Computed properties of La3TlZn2 (P-3m1)

La3TlZn2 was built from LaTl (Pm-3m) by replacing 66.7% of the Tl by Zn in an ordered pattern.

VASP relaxed the cell in r2SCAN, with PBE PAW potentials (Zn, La, Tl_d), a 450 eV cutoff, Gaussian smearing of 0.1 eV. A copy was also relaxed with PBEsol (VASP) and the machine-learned potential PET-OMat-S.

Computing times, on virtual CPUs of a shared Intel Xeon server
Method | k-points | One run
r2SCAN (VASP) | 8×8×6 | 2.2 min on 8 CPUs
PBEsol (VASP) | 8×8×6 | 3.1 min on 1 CPU
PET-OMat-S | n/a | under 1 s on 1 CPU
One run is the wall time to compute the 6-atom cell from scratch, at fixed geometry with those k-points, plus any analysis of its bands, orbitals and charges, which differs between methods.

A machine-learned potential finds that this structure, once disturbed, distorts and gains at least 6 meV per atom. The density of states is a broadened average over interpolated bands, and can be 20% or more from the value at the Fermi level itself.

data_La3TlZn2
_symmetry_space_group_name_H-M 'P-3m1'
_symmetry_Int_Tables_number 164
_cell_length_a 5.413
_cell_length_b 5.413
_cell_length_c 6.691
_cell_angle_alpha 90
_cell_angle_beta 90
_cell_angle_gamma 120
loop_
_atom_site_label
_atom_site_fract_x
_atom_site_fract_y
_atom_site_fract_z
La1 0.6667 0.3333 0.3141
La2 0 0 0
Tl1 0 0 0.5
Zn1 0.3333 0.6667 0.1697

At 0 K, PET-OMat-S finds a vibration that is very soft or unstable.

Property | r2SCAN | PBEsol | PET-OMat-S
Formation energy (eV/atom) | −0.389 | −0.322 | −0.339
Volume per atom (Å³) | 28.29 | 26.85 | 28.48
Bulk modulus (GPa) | n/a | n/a | 41
Density of states within 0.4 eV of E_F (states/eV per atom) | 0.94 | 0.96 | n/a

It has no band gap in r2SCAN. r2SCAN in the program GPAW has no result, as it didn't converge within the allowed steps.